Orthorhombic PdAsSe from first principles

PdAsSe was modelled from NiAsTe (Immm; itself made from TiAsTe by substitution) by replacing Te by Se, then replacing Ni by Pd.

VASP relaxed the cell in PBE+D3(BJ), with PBE PAW potentials (As, Se, Pd), a 500 eV cutoff, Gaussian smearing of 0.1 eV.

Computing times, on virtual CPUs of a shared server
Method | k-points | One run
PBE+D3(BJ) (VASP) | 12×12×12 | 2.5 min on 4 CPUs
rSCAN (VASP) | 12×12×12 | 6.2 min on 12 CPUs
One run is the wall time to compute the 6-atom cell from scratch, at fixed geometry with those k-points, plus any analysis of its bands, orbitals and charges, which differs between methods.

The cell's proportions changed by 58% as it relaxed. A machine-learned potential finds that this structure, once disturbed, distorts and gains at least 145 meV per atom. The density of states is a broadened average over interpolated bands, and can be 20% or more from the value at the Fermi level itself.

The crystal is orthorhombic (Immm). Its primitive cell in POSCAR format:
PdAsSe
1.0
-3.6859 0 0
0 5.4416 0
1.843 -2.7208 -5.3569
Pd As Se
2 2 2
Direct
0.1336 0.1336 0.2672
0.8664 0.8664 0.7328
0.5 0.7517 0
0.5 0.2483 0
0.8089 0.3089 0.6178
0.1911 0.6911 0.3822

Formation energy (eV/atom): PBE+D3(BJ) gives −0.090
Volume per atom (Å³): PBE+D3(BJ) gives 17.91
Density of states at E_F (states/eV per atom): PBE+D3(BJ) gives 0.55

It has no band gap in PBE+D3(BJ), and the states at the Fermi level are mainly Pd d and Se p.